Crystal record: Ta2Si4C5Ge (P3m1)

This crystal was derived from Sn2Si4C5Ge (P3m1; itself made from SiC by substitution) by replacing Sn by Ta.

Method
VASP relaxed the cell in rev-vdW-DF2, with PBE PAW potentials (C, Si, Ge_d, Ta_pv), a 520 eV cutoff, Gaussian smearing of 0.1 eV.

Computing times, on virtual CPUs of a shared server
Method | k-points | One run
rev-vdW-DF2 (VASP) | 11×11×2 | 3.6 min on 2 CPUs
r2SCAN (VASP) | 11×11×2 | 6.9 min on 2 CPUs
One run is the wall time to compute the 12-atom cell from scratch, at fixed geometry with those k-points, plus any analysis of its bands, orbitals and charges, which differs between methods.

The density of states is a broadened average over interpolated bands, and can be 20% or more from the value at the Fermi level itself. The formation energy's elemental references include diamond-cubic C.

Properties
Formation energy (eV/atom): rev-vdW-DF2 gives −0.001
Volume per atom (Å³): rev-vdW-DF2 gives 12.57
Density of states within 0.4 eV of E_F (states/eV per atom): rev-vdW-DF2 gives 0.33

It has no band gap in rev-vdW-DF2.

Structure
data_Ta2Si4C5Ge
_symmetry_space_group_name_H-M 'P3m1'
_symmetry_Int_Tables_number 156
_cell_length_a 3.12
_cell_length_b 3.12
_cell_length_c 17.902
_cell_angle_alpha 90
_cell_angle_beta 90
_cell_angle_gamma 120
loop_
_atom_site_label
_atom_site_fract_x
_atom_site_fract_y
_atom_site_fract_z
C1 0.3333 0.6667 0.2989
C2 0.6667 0.3333 0.1626
C3 0.3333 0.6667 0.6137
C4 0.6667 0.3333 0.4725
C5 0.6667 0.3333 0.755
Si1 0.3333 0.6667 0.1893
Si2 0.3333 0.6667 0.5054
Si3 0.6667 0.3333 0.647
Si4 0.3333 0.6667 0.7883
Ge1 0.3333 0.6667 0.9239
Ta1 0.6667 0.3333 0.3513
Ta2 0.6667 0.3333 0.042